Relaxed structures: PbHfS3

The crystal structure of PbHfS3 was changed from Pm-3m to Pnma, R3c, R-3c or R3m. The composition was held, and the atoms and the lattice relaxed within each structure's symmetry.

PbHfS3 (Pm-3m), unstable to distortion according to a learned potential, relaxed in PBEsol (Quantum ESPRESSO):
{"group": "Pm-3m", "cell": {"a": 4.911}, "sites": [["Hf", "1b", 0.5, 0.5, 0.5], ["Pb", "1a", 0, 0, 0], ["S", "3c", 0, 0.5, 0.5]]}

PbHfS3 (Pnma), relaxed in HSE06 (VASP):
{"group": "Pnma", "cell": {"a": 7.021, "b": 9.686, "c": 6.717}, "sites": [["Hf", "4a", 0, 0, 0], ["Pb", "4c", 0.0706, 0.25, 0.4805], ["S", "4c", 0.0186, 0.75, 0.1027], ["S", "8d", 0.1972, 0.5505, 0.6931]]}

PbHfS3 (Pnma), relaxed in PBEsol (Quantum ESPRESSO):
{"group": "Pnma", "cell": {"a": 7.001, "b": 9.632, "c": 6.657}, "sites": [["Hf", "4a", 0, 0, 0], ["Pb", "4c", 0.0751, 0.25, 0.4775], ["S", "4c", 0.0183, 0.75, 0.1076], ["S", "8d", 0.1951, 0.5523, 0.6898]]}

PbHfS3 (Pnma), relaxed in r2SCAN (VASP):
{"group": "Pnma", "cell": {"a": 7.03, "b": 9.716, "c": 6.723}, "sites": [["Hf", "4a", 0, 0, 0], ["Pb", "4c", 0.0682, 0.25, 0.4811], ["S", "4c", 0.0189, 0.75, 0.1027], ["S", "8d", 0.1968, 0.5502, 0.6923]]}

PbHfS3 (R3c), relaxed in HSE06 (VASP):
{"group": "R3c", "cell": {"a": 6.919, "c": 17.202}, "sites": [["Hf", "6a", 0, 0, 0.2751], ["Pb", "6a", 0, 0, 0.4911], ["S", "18b", 0.0084, 0.4195, 0.0335]]}

PbHfS3 (R3c), relaxed in PBEsol (Quantum ESPRESSO):
{"group": "R3c", "cell": {"a": 6.89, "c": 17.036}, "sites": [["Hf", "6a", 0, 0, 0.2243], ["Pb", "6a", 0, 0, 0.0081], ["S", "18b", 0.0811, 0.3413, 0.3003]]}

PbHfS3 (R3c), relaxed in r2SCAN (VASP):
{"group": "R3c", "cell": {"a": 6.932, "c": 17.172}, "sites": [["Hf", "6a", 0, 0, 0.2749], ["Pb", "6a", 0, 0, 0.4927], ["S", "18b", 0.0078, 0.4185, 0.033]]}

PbHfS3 (R-3c), unstable to distortion according to a learned potential, relaxed in HSE06 (VASP):
{"group": "R-3c", "cell": {"a": 6.979, "c": 16.466}, "sites": [["Hf", "6b", 0, 0, 0], ["Pb", "6a", 0, 0, 0.25], ["S", "18e", 0, 0.4125, 0.25]]}

PbHfS3 (R-3c), unstable to distortion according to a learned potential, relaxed in PBEsol (Quantum ESPRESSO):
{"group": "R-3c", "cell": {"a": 6.969, "c": 16.22}, "sites": [["Hf", "6b", 0, 0, 0], ["Pb", "6a", 0, 0, 0.25], ["S", "18e", 0, 0.4088, 0.25]]}

PbHfS3 (R-3c), unstable to distortion according to a learned potential, relaxed in r2SCAN (VASP):
{"group": "R-3c", "cell": {"a": 6.987, "c": 16.526}, "sites": [["Hf", "6b", 0, 0, 0], ["Pb", "6a", 0, 0, 0.25], ["S", "18e", 0, 0.4125, 0.25]]}

PbHfS3 (R3m), unstable to distortion according to a learned potential, relaxed in HSE06 (VASP):
{"group": "R3m", "cell": {"a": 7.004, "c": 8.908}, "sites": [["Hf", "3a", 0, 0, 0.4372], ["Pb", "3a", 0, 0, 0.029], ["S", "9b", 0.0098, 0.5049, 0.917]]}

PbHfS3 (R3m), unstable to distortion according to a learned potential, relaxed in PBEsol (Quantum ESPRESSO):
{"group": "R3m", "cell": {"a": 6.971, "c": 8.892}, "sites": [["Hf", "3a", 0, 0, 0.4361], ["Pb", "3a", 0, 0, 0.0287], ["S", "9b", 0.0098, 0.5049, 0.9174]]}

PbHfS3 (R3m), unstable to distortion according to a learned potential, relaxed in r2SCAN (VASP):
{"group": "R3m", "cell": {"a": 7.022, "c": 8.893}, "sites": [["Hf", "3a", 0, 0, 0.439], ["Pb", "3a", 0, 0, 0.0269], ["S", "9b", 0.0101, 0.505, 0.917]]}
